Relaxed structures: Zr2V3W4Mo

A uniaxial stress strained Zr2V3W4Mo along [010]. Positive strain is tensile. Indices refer to the conventional cell of the ordered crystal (Cmm2). The atoms and the rest of the lattice relaxed, so that the only stress is the imposed one.

Zr2V3W4Mo (Cmm2), relaxed in PBEsol (GPAW):
{"group": "Cmm2", "cell": {"a": 3.124, "b": 4.543, "c": 22.123}, "sites": [["Mo", "2b", 0, 0.5, 0.5138], ["V", "2a", 0, 0, 0.2007], ["V", "2a", 0, 0, 0.6046], ["V", "2a", 0, 0, 0.7932], ["W", "2b", 0, 0.5, 0.1077], ["W", "2b", 0, 0.5, 0.2936], ["W", "2b", 0, 0.5, 0.699], ["W", "2b", 0, 0.5, 0.8861], ["Zr", "2a", 0, 0, 0.4042], ["Zr", "2a", 0, 0, 0.997]]}

Zr2V3W4Mo (Cmm2), relaxed in rev-vdW-DF2 (VASP):
{"group": "Cmm2", "cell": {"a": 3.143, "b": 4.582, "c": 22.17}, "sites": [["Mo", "2b", 0, 0.5, 0.5143], ["V", "2a", 0, 0, 0.2007], ["V", "2a", 0, 0, 0.6048], ["V", "2a", 0, 0, 0.7931], ["W", "2b", 0, 0.5, 0.108], ["W", "2b", 0, 0.5, 0.2933], ["W", "2b", 0, 0.5, 0.699], ["W", "2b", 0, 0.5, 0.8856], ["Zr", "2a", 0, 0, 0.4043], ["Zr", "2a", 0, 0, 0.9969]]}

Zr2V3W4Mo (Cmm2), +1% uniaxial strain along [010], relaxed in r2SCAN (VASP):
{"group": "Cmm2", "cell": {"a": 3.139, "b": 4.646, "c": 22.122}, "sites": [["Mo", "2b", 0, 0.5, 0.5147], ["V", "2a", 0, 0, 0.2006], ["V", "2a", 0, 0, 0.6048], ["V", "2a", 0, 0, 0.7932], ["W", "2b", 0, 0.5, 0.1082], ["W", "2b", 0, 0.5, 0.2931], ["W", "2b", 0, 0.5, 0.6991], ["W", "2b", 0, 0.5, 0.8852], ["Zr", "2a", 0, 0, 0.4045], ["Zr", "2a", 0, 0, 0.9967]]}

Zr2V3W4Mo (Cmm2), +1% uniaxial strain along [010], relaxed in PBEsol (GPAW):
{"group": "Cmm2", "cell": {"a": 3.114, "b": 4.588, "c": 22.054}, "sites": [["Mo", "2b", 0, 0.5, 0.5138], ["V", "2a", 0, 0, 0.2007], ["V", "2a", 0, 0, 0.6045], ["V", "2a", 0, 0, 0.7933], ["W", "2b", 0, 0.5, 0.1078], ["W", "2b", 0, 0.5, 0.2936], ["W", "2b", 0, 0.5, 0.699], ["W", "2b", 0, 0.5, 0.8861], ["Zr", "2a", 0, 0, 0.4043], ["Zr", "2a", 0, 0, 0.997]]}

Zr2V3W4Mo (Cmm2), +2% uniaxial strain along [010], relaxed in r2SCAN (VASP):
{"group": "Cmm2", "cell": {"a": 3.131, "b": 4.692, "c": 22.054}, "sites": [["Mo", "2b", 0, 0.5, 0.5147], ["V", "2a", 0, 0, 0.2006], ["V", "2a", 0, 0, 0.6046], ["V", "2a", 0, 0, 0.7933], ["W", "2b", 0, 0.5, 0.1083], ["W", "2b", 0, 0.5, 0.293], ["W", "2b", 0, 0.5, 0.699], ["W", "2b", 0, 0.5, 0.8852], ["Zr", "2a", 0, 0, 0.4046], ["Zr", "2a", 0, 0, 0.9966]]}

Zr2V3W4Mo (Cmm2), +2% uniaxial strain along [010], relaxed in PBEsol (GPAW):
{"group": "Cmm2", "cell": {"a": 3.105, "b": 4.634, "c": 21.988}, "sites": [["Mo", "2b", 0, 0.5, 0.5138], ["V", "2a", 0, 0, 0.2007], ["V", "2a", 0, 0, 0.6044], ["V", "2a", 0, 0, 0.7933], ["W", "2b", 0, 0.5, 0.1078], ["W", "2b", 0, 0.5, 0.2936], ["W", "2b", 0, 0.5, 0.699], ["W", "2b", 0, 0.5, 0.8861], ["Zr", "2a", 0, 0, 0.4044], ["Zr", "2a", 0, 0, 0.9969]]}

Zr2V3W4Mo (Cmm2), +3% uniaxial strain along [010], relaxed in r2SCAN (VASP):
{"group": "Cmm2", "cell": {"a": 3.124, "b": 4.738, "c": 21.99}, "sites": [["Mo", "2b", 0, 0.5, 0.5147], ["V", "2a", 0, 0, 0.2006], ["V", "2a", 0, 0, 0.6045], ["V", "2a", 0, 0, 0.7933], ["W", "2b", 0, 0.5, 0.1083], ["W", "2b", 0, 0.5, 0.293], ["W", "2b", 0, 0.5, 0.699], ["W", "2b", 0, 0.5, 0.8852], ["Zr", "2a", 0, 0, 0.4047], ["Zr", "2a", 0, 0, 0.9966]]}

Zr2V3W4Mo (Cmm2), +3% uniaxial strain along [010], relaxed in PBEsol (GPAW):
{"group": "Cmm2", "cell": {"a": 3.097, "b": 4.679, "c": 21.922}, "sites": [["Mo", "2b", 0, 0.5, 0.5138], ["V", "2a", 0, 0, 0.2007], ["V", "2a", 0, 0, 0.6043], ["V", "2a", 0, 0, 0.7934], ["W", "2b", 0, 0.5, 0.1078], ["W", "2b", 0, 0.5, 0.2936], ["W", "2b", 0, 0.5, 0.699], ["W", "2b", 0, 0.5, 0.886], ["Zr", "2a", 0, 0, 0.4045], ["Zr", "2a", 0, 0, 0.9969]]}

Zr2V3W4Mo (Cmm2), +3% uniaxial strain along [010], relaxed in rev-vdW-DF2 (VASP):
{"group": "Cmm2", "cell": {"a": 3.117, "b": 4.72, "c": 21.971}, "sites": [["Mo", "2b", 0, 0.5, 0.5144], ["V", "2a", 0, 0, 0.2007], ["V", "2a", 0, 0, 0.6044], ["V", "2a", 0, 0, 0.7933], ["W", "2b", 0, 0.5, 0.1081], ["W", "2b", 0, 0.5, 0.2933], ["W", "2b", 0, 0.5, 0.699], ["W", "2b", 0, 0.5, 0.8855], ["Zr", "2a", 0, 0, 0.4047], ["Zr", "2a", 0, 0, 0.9967]]}

Zr2V3W4Mo (Cmm2), +3% uniaxial strain along [010], other dimensions held, relaxed in r2SCAN (VASP):
{"group": "Cmm2", "cell": {"a": 3.149, "b": 4.738, "c": 22.191}, "sites": [["Mo", "2b", 0, 0.5, 0.5152], ["V", "2a", 0, 0, 0.2006], ["V", "2a", 0, 0, 0.6048], ["V", "2a", 0, 0, 0.7933], ["W", "2b", 0, 0.5, 0.1085], ["W", "2b", 0, 0.5, 0.2927], ["W", "2b", 0, 0.5, 0.6991], ["W", "2b", 0, 0.5, 0.8848], ["Zr", "2a", 0, 0, 0.4046], ["Zr", "2a", 0, 0, 0.9965]]}

Zr2V3W4Mo (Cmm2), +3% uniaxial strain along [010], other dimensions held, relaxed in PBEsol (GPAW):
{"group": "Cmm2", "cell": {"a": 3.124, "b": 4.679, "c": 22.123}, "sites": [["Mo", "2b", 0, 0.5, 0.5142], ["V", "2a", 0, 0, 0.2007], ["V", "2a", 0, 0, 0.6045], ["V", "2a", 0, 0, 0.7933], ["W", "2b", 0, 0.5, 0.108], ["W", "2b", 0, 0.5, 0.2934], ["W", "2b", 0, 0.5, 0.699], ["W", "2b", 0, 0.5, 0.8857], ["Zr", "2a", 0, 0, 0.4044], ["Zr", "2a", 0, 0, 0.9968]]}
